Relaxed structures: Ru5Co

Films of Ru5Co with (10-10) faces were cut to different thicknesses. Each has the bulk's composition, and bare surfaces. Indices refer to the conventional cell of the ordered crystal (R32). On the hexagonal axes of the simpler crystal in which Co and Ru aren't told apart, (10-10) is of the type {11-20}. The in-plane lattice was held at the bulk's, and all atoms relaxed.

Ru5Co (R32), relaxed in r2SCAN:
{"group": "R32", "cell": {"a": 4.618, "c": 12.644}, "sites": [["Co", "3b", 0, 0, 0.5], ["Ru", "6c", 0, 0, 0.1662], ["Ru", "9d", 0, 0.6621, 0]]}

The (10-10) surface of Ru5Co (R32), 4.0 Å film, spin-polarized, relaxed in r2SCAN:
18
Lattice="4.6174 0 0 0 12.6458 0 0 0 15.6884" pbc="T T F"
Ru 3.72 0.023 6.621
Ru 2.491 2.105 6.643
Ru 3.73 4.171 6.597
Ru 2.395 6.328 6.559
Ru 3.765 8.474 6.59
Co 2.389 10.544 6.644
Co 0.167 2.108 7.844
Ru 0.049 6.358 7.786
Ru 1.483 8.431 7.844
Ru 1.414 12.553 7.833
Ru 1.414 4.308 7.856
Ru 0.049 10.503 7.902
Ru 2.491 2.11 9.045
Co 2.389 6.317 9.045
Ru 3.73 0.045 9.092
Ru 3.72 4.192 9.067
Ru 3.765 8.387 9.099
Ru 2.395 10.533 9.129

The (10-10) surface of Ru5Co (R32), 4.0 Å film, spin-polarized, relaxed in PBEsol:
18
Lattice="4.5974 0 0 0 12.6034 0 0 0 15.6884" pbc="T T F"
Ru 3.727 4.135 6.606
Ru 2.412 6.284 6.596
Ru 3.721 8.444 6.603
Ru 3.686 0.024 6.663
Ru 2.432 2.099 6.651
Co 2.404 10.52 6.715
Co 0.191 2.101 7.844
Ru 0.089 6.336 7.797
Ru 1.472 8.402 7.844
Ru 1.386 12.55 7.827
Ru 1.386 4.255 7.862
Ru 0.089 10.468 7.892
Ru 2.432 2.103 9.038
Ru 3.686 4.177 9.025
Co 2.404 6.285 8.973
Ru 3.727 0.066 9.083
Ru 3.721 8.361 9.085
Ru 2.412 10.521 9.093

The (10-10) surface of Ru5Co (R32), 5.3 Å film, spin-polarized, relaxed in r2SCAN (doubtful):
24
Lattice="4.6174 0 0 0 12.6458 0 0 0 17.0156" pbc="T T F"
Ru 3.817 0.098 6.604
Ru 2.348 2.103 6.628
Ru 3.784 4.146 6.589
Ru 2.337 6.292 6.583
Ru 3.791 8.424 6.563
Co 2.406 10.557 6.618
Co 0.039 2.111 7.842
Ru 1.477 4.244 7.845
Ru 0.014 6.325 7.816
Ru 1.512 8.442 7.812
Ru 0.046 10.549 7.781
Ru 1.516 12.603 7.841
Ru 2.323 2.106 9.199
Ru 3.786 4.187 9.17
Co 2.347 6.32 9.173
Ru 3.824 8.474 9.175
Ru 2.355 10.527 9.234
Ru 3.821 12.634 9.203
Ru 0.028 2.138 10.433
Ru 1.475 4.284 10.427
Ru 0.04 6.327 10.387
Ru 1.508 8.333 10.411
Co 0.097 10.519 10.397
Ru 1.483 0.006 10.452

The (10-10) surface of Ru5Co (R32), 5.3 Å film, spin-polarized, relaxed in PBEsol (doubtful):
24
Lattice="4.5974 0 0 0 12.6034 0 0 0 17.0156" pbc="T T F"
Ru 3.747 4.117 6.616
Ru 2.392 6.268 6.603
Ru 3.731 8.43 6.579
Ru 3.749 0.066 6.669
Ru 2.367 2.093 6.674
Co 2.4 10.534 6.71
Ru 0.047 6.304 7.793
Ru 1.495 8.402 7.786
Ru 0.053 10.507 7.802
Ru 1.465 12.584 7.841
Co 0.087 2.089 7.903
Ru 1.453 4.221 7.853
Co 2.386 6.314 9.112
Ru 3.794 0 9.23
Ru 2.345 2.098 9.223
Ru 3.752 4.181 9.163
Ru 3.764 8.422 9.174
Ru 2.352 10.498 9.214
Ru 0.068 6.309 10.341
Ru 1.45 8.336 10.347
Co 0.102 10.472 10.305
Ru 0.094 2.134 10.413
Ru 1.448 4.286 10.399
Ru 1.432 12.575 10.437

The (10-10) surface of Ru5Co (R32), 6.6 Å film, spin-polarized, relaxed in r2SCAN:
30
Lattice="4.6174 0 0 0 12.6458 0 0 0 18.3427" pbc="T T F"
Ru 3.831 0.086 6.582
Ru 2.286 2.118 6.59
Ru 3.845 4.147 6.584
Ru 2.357 6.294 6.64
Ru 3.798 8.438 6.567
Co 2.368 10.568 6.601
Co 4.612 2.104 7.827
Ru 0.033 6.324 7.815
Ru 1.517 8.448 7.79
Ru 0.03 10.553 7.794
Ru 1.517 12.622 7.782
Ru 1.497 4.222 7.856
Ru 3.866 0 9.171
Ru 2.311 2.103 9.159
Ru 3.849 4.196 9.173
Co 2.31 6.323 9.171
Ru 3.849 8.45 9.169
Ru 2.311 10.543 9.184
Ru 0.03 2.092 10.549
Ru 0.033 6.322 10.528
Ru 1.497 8.424 10.487
Co 4.612 10.541 10.516
Ru 1.517 0.023 10.561
Ru 1.517 4.198 10.553
Co 2.368 2.078 11.742
Ru 2.357 6.352 11.703
Ru 3.798 4.208 11.776
Ru 3.845 8.498 11.759
Ru 2.286 10.528 11.753
Ru 3.831 12.559 11.761

The (10-10) surface of Ru5Co (R32), 6.6 Å film, spin-polarized, relaxed in PBEsol (doubtful):
30
Lattice="4.5974 0 0 0 12.6034 0 0 0 18.3427" pbc="T T F"
Ru 3.782 0.08 6.615
Ru 2.31 2.121 6.644
Ru 3.807 4.124 6.616
Ru 3.756 8.403 6.582
Ru 2.347 6.268 6.673
Co 2.364 10.53 6.678
Ru 0.032 6.295 7.839
Ru 1.488 8.414 7.798
Ru 0.047 10.514 7.795
Ru 1.471 12.599 7.788
Co 0.092 2.096 7.924
Ru 1.463 4.2 7.88
Ru 3.847 0 9.171
Ru 2.333 2.084 9.172
Ru 3.814 4.172 9.168
Co 2.306 6.302 9.171
Ru 3.814 8.431 9.175
Ru 2.333 10.52 9.171
Co 0.092 10.507 10.419
Ru 0.047 2.089 10.547
Ru 1.488 4.189 10.545
Ru 0.032 6.308 10.504
Ru 1.463 8.404 10.463
Ru 1.471 0.004 10.555
Co 2.364 2.074 11.665
Ru 2.347 6.335 11.67
Ru 3.807 8.479 11.727
Ru 2.31 10.483 11.699
Ru 3.782 12.523 11.728
Ru 3.756 4.201 11.76

The (10-10) surface of Ru5Co (R32), 8.0 Å film, spin-polarized, relaxed in r2SCAN:
36
Lattice="4.6174 0 0 0 12.6458 0 0 0 19.6698" pbc="T T F"
Ru 3.831 0.065 6.574
Ru 2.272 2.099 6.591
Ru 3.851 4.127 6.553
Ru 2.344 6.315 6.632
Ru 3.839 8.461 6.564
Co 2.374 10.565 6.629
Co 4.585 2.1 7.798
Ru 1.516 4.224 7.828
Ru 0.015 6.324 7.799
Ru 1.551 8.455 7.808
Ru 0.03 10.551 7.82
Ru 1.516 12.624 7.807
Ru 3.823 4.207 9.121
Ru 3.847 0.008 9.153
Ru 2.277 2.104 9.161
Co 2.322 6.32 9.174
Ru 3.849 8.43 9.157
Ru 2.33 10.54 9.195
Ru 1.515 0.009 10.549
Ru 4.586 2.111 10.509
Ru 1.538 4.207 10.517
Ru 0.022 6.321 10.475
Ru 1.54 8.431 10.513
Co 0.014 10.541 10.495
Ru 2.338 6.31 11.849
Ru 3.824 12.637 11.842
Co 2.277 2.115 11.871
Ru 3.825 4.237 11.863
Ru 3.86 8.406 11.862
Ru 2.324 10.537 11.87
Co 0.065 6.296 13.041
Ru 0.036 10.546 13.038
Ru 1.542 0.089 13.117
Ru 4.58 2.117 13.078
Ru 1.522 4.15 13.096
Ru 1.53 8.4 13.106

The (10-10) surface of Ru5Co (R32), 8.0 Å film, spin-polarized, relaxed in PBEsol:
36
Lattice="4.5974 0 0 0 12.6034 0 0 0 19.6698" pbc="T T F"
Ru 3.796 0.058 6.609
Ru 2.31 2.107 6.617
Ru 3.802 4.11 6.59
Ru 3.793 8.425 6.572
Ru 2.342 6.283 6.66
Co 2.349 10.517 6.697
Ru 1.471 4.201 7.844
Ru 0.033 6.306 7.829
Ru 1.513 8.414 7.83
Ru 1.476 12.592 7.799
Co 0.082 2.084 7.895
Ru 0.033 10.504 7.852
Ru 3.805 4.184 9.127
Ru 3.838 0 9.171
Ru 2.307 2.09 9.16
Co 2.302 6.304 9.165
Ru 3.813 8.41 9.175
Ru 2.309 10.516 9.191
Ru 1.506 0.017 10.543
Ru 0.008 2.111 10.51
Ru 1.539 4.201 10.499
Ru 0.01 6.289 10.479
Ru 1.515 8.395 10.495
Co 0.004 10.5 10.505
Ru 3.77 0 11.826
Co 2.381 2.117 11.775
Ru 2.331 6.301 11.818
Ru 3.812 8.391 11.84
Ru 2.332 10.498 11.841
Ru 3.775 4.213 11.871
Co 0.051 6.287 12.973
Ru 0.044 10.522 13.01
Ru 1.504 0.091 13.08
Ru 0.012 2.094 13.052
Ru 1.497 4.143 13.061
Ru 1.494 8.38 13.098
